Relaxed structures: Hg2InSe

Films of Hg2InSe were cut with (010) or (110) faces. Each has the bulk's composition, and bare surfaces. Indices refer to the conventional cell of the ordered crystal (C2/m). The in-plane lattice was held at the bulk's, and all atoms relaxed.

The (010) surface of Hg2InSe (C2/m), 10.2 Å film, relaxed in PBEsol:
40
Lattice="15.8589 0.0126 0 -1.2864 6.8097 0 0 0 21.1286" pbc="T T F"
Hg 7.929 0.006 6.275
Se 12.885 0.303 6.26
Se 1.687 6.519 6.26
Hg 0.371 1.519 6.355
Hg 14.202 5.304 6.355
In 10.45 0.816 6.767
In 4.122 6.006 6.767
Hg 7.286 3.411 7.11
Se 10.693 3.002 8.368
Se 3.88 3.82 8.368
In 13.178 1.664 8.483
In 1.394 5.158 8.483
Hg -0.643 3.405 8.581
Hg 5.702 1.379 8.743
Hg 8.87 5.443 8.743
Hg 0 0 9.087
Hg 7.929 0.006 10.564
Se 12.411 0.106 10.564
In 10.116 1.626 10.564
Hg 1.539 2.432 10.564
Hg 7.286 3.411 10.564
Hg 13.034 4.39 10.564
In 4.457 5.196 10.564
Se 2.161 6.716 10.564
Hg 0 0 12.041
Hg 5.702 1.379 12.386
Hg 8.87 5.443 12.386
Hg -0.643 3.405 12.547
In 13.178 1.664 12.646
In 1.394 5.158 12.646
Se 10.693 3.002 12.761
Se 3.88 3.82 12.761
Hg 7.286 3.411 14.018
In 10.45 0.816 14.362
In 4.122 6.006 14.362
Hg 0.371 1.519 14.773
Hg 14.202 5.304 14.773
Hg 7.929 0.006 14.854
Se 12.885 0.303 14.869
Se 1.687 6.519 14.869
